Relaxed structures: HfN

A uniaxial stress strained HfN along [001]. Positive strain is tensile. The atoms and the rest of the lattice relaxed, so that the only stress is the imposed one.

HfN (Fm-3m), +1% uniaxial strain along [001], relaxed in PBEsol (our DFT code):
{"group": "I4/mmm", "cell": {"a": 3.178, "c": 4.547}, "sites": [["Hf", "2a", 0, 0, 0], ["N", "2b", 0, 0, 0.5]]}

HfN (Fm-3m), +1% uniaxial strain along [001], relaxed in optB86b-vdW (VASP):
{"group": "I4/mmm", "cell": {"a": 3.189, "c": 4.561}, "sites": [["Hf", "2a", 0, 0, 0], ["N", "2b", 0, 0, 0.5]]}

HfN (Fm-3m), +1% uniaxial strain along [001], relaxed in r2SCAN (our DFT code):
{"group": "I4/mmm", "cell": {"a": 3.195, "c": 4.571}, "sites": [["Hf", "2a", 0, 0, 0], ["N", "2b", 0, 0, 0.5]]}

HfN (Fm-3m), +2% uniaxial strain along [001], relaxed in PBEsol (our DFT code):
{"group": "I4/mmm", "cell": {"a": 3.174, "c": 4.592}, "sites": [["Hf", "2a", 0, 0, 0], ["N", "2b", 0, 0, 0.5]]}

HfN (Fm-3m), +2% uniaxial strain along [001], relaxed in optB86b-vdW (VASP):
{"group": "I4/mmm", "cell": {"a": 3.184, "c": 4.607}, "sites": [["Hf", "2a", 0, 0, 0], ["N", "2b", 0, 0, 0.5]]}

HfN (Fm-3m), +2% uniaxial strain along [001], relaxed in r2SCAN (our DFT code):
{"group": "I4/mmm", "cell": {"a": 3.19, "c": 4.616}, "sites": [["Hf", "2a", 0, 0, 0], ["N", "2b", 0, 0, 0.5]]}

HfN (Fm-3m), +3% uniaxial strain along [001], relaxed in PBEsol (our DFT code):
{"group": "I4/mmm", "cell": {"a": 3.17, "c": 4.637}, "sites": [["Hf", "2a", 0, 0, 0], ["N", "2b", 0, 0, 0.5]]}

HfN (Fm-3m), +3% uniaxial strain along [001], relaxed in optB86b-vdW (VASP):
{"group": "I4/mmm", "cell": {"a": 3.18, "c": 4.652}, "sites": [["Hf", "2a", 0, 0, 0], ["N", "2b", 0, 0, 0.5]]}

HfN (Fm-3m), +3% uniaxial strain along [001], relaxed in r2SCAN (our DFT code):
{"group": "I4/mmm", "cell": {"a": 3.185, "c": 4.661}, "sites": [["Hf", "2a", 0, 0, 0], ["N", "2b", 0, 0, 0.5]]}

HfN (Fm-3m), +3% uniaxial strain along [001], other dimensions held, relaxed in PBEsol (our DFT code):
{"group": "I4/mmm", "cell": {"a": 3.183, "c": 4.637}, "sites": [["Hf", "2a", 0, 0, 0], ["N", "2b", 0, 0, 0.5]]}

HfN (Fm-3m), +3% uniaxial strain along [001], other dimensions held, relaxed in optB86b-vdW (VASP):
{"group": "I4/mmm", "cell": {"a": 3.193, "c": 4.652}, "sites": [["Hf", "2a", 0, 0, 0], ["N", "2b", 0, 0, 0.5]]}

HfN (Fm-3m), +3% uniaxial strain along [001], other dimensions held, relaxed in r2SCAN (our DFT code):
{"group": "I4/mmm", "cell": {"a": 3.2, "c": 4.661}, "sites": [["Hf", "2a", 0, 0, 0], ["N", "2b", 0, 0, 0.5]]}
